Crystal record: Zr2Ru3Si (R-3m)

Zr2Ru3Si was built from Zr2Rh3Si (R-3m) by replacing Rh by Ru.

How was it computed?
The DFT code relaxed the cell in r2SCAN, with the DFT code's soft PAW datasets, plane waves to 500 eV, Gaussian smearing of 0.1 eV. A copy was also relaxed with PBEsol.

Computing times, on virtual CPUs of a shared AMD EPYC server
Method | k-points | One run
r2SCAN | 8×8×8 | 36 s on 1 CPU
PBEsol | 8×8×8 | 27 s on 1 CPU
r2SCAN (second run) | 8×8×8 | 23 s on 1 CPU
HSE06 | 7×7×7 | 38 s on 4 CPUs
PBEsol+DMFT (w2dynamics) | 10×10×10 | not given
One run is the wall time to compute the 6-atom cell from scratch, at fixed geometry with those k-points, plus any analysis of its bands, orbitals and charges, which differs between methods. DMFT's k-points and times are for primitive cells, which can have fewer atoms, and one run covers its bands and all the iterations of its loop.

The plasma energy is the unscreened one, from the bands' slopes on the Fermi surface, which was sampled on a fine grid of its own, and not on the k-mesh. It is not the plasmon's energy, which is shifted by transitions between bands. Among metals that have been measured, Drude fits to optical data mostly come within 10% of such values for simple and noble metals. They are up to about 40% lower for transition metals and their compounds, and lower still for strongly correlated ones. The mean over directions is a root mean square. The product ρλ of resistivity and mean free path follows from the Fermi surface alone, which was sampled on a fine grid of its own, and not on the k-mesh. It assumes one mean free path λ for all electrons, and gives neither ρ nor λ by itself. The smaller it is, the less resistivity a thin film's or wire's surfaces add. As a guide to real films it is rough: among metals that have been measured, fits to resistivity against thickness match it for some, and are larger for most, at times tenfold. The mean over directions is a harmonic one, and can be far from the value in any one direction: here the values in the basal plane and along c differ by a factor of up to 1.6.

Where are the atoms?
The crystal is trigonal, R-3m (No. 166, hexagonal axes), with a = 5.386 Å, c = 11.432 Å. Its sites are Si 3a (0, 0, 0); Zr 6c (0, 0, 0.3712); Ru 9d (0, 1/2, 1/2).

What does the calculation predict?
Method | Formation energy (eV/atom) | Volume per atom (Å³) | Drude plasma energy (mean over directions), in eV | Resistivity times mean free path, ρλ (mean over directions), in 10⁻¹⁶ Ω m²
r2SCAN | −0.632 | 15.96 | 3.92 | 11.1
PBEsol | −0.613 | 15.67 | 3.80 | 11.2

It has no band gap in r2SCAN. It has none in HSE06 either. Dynamical mean-field theory (PBEsol+DMFT in w2dynamics; U = 4.7 eV and J = 0.62 eV on Ru d) describes the paramagnet at 600 K. Such results depend on U and J. The paramagnet is a Fermi liquid. It has a mass enhancement of 1.1 and no large unscreened d moment.

What is known of its stability?
At 0 K, PBEsol finds it unstable, with imaginary vibration at the zone centre (down to 59i cm⁻¹).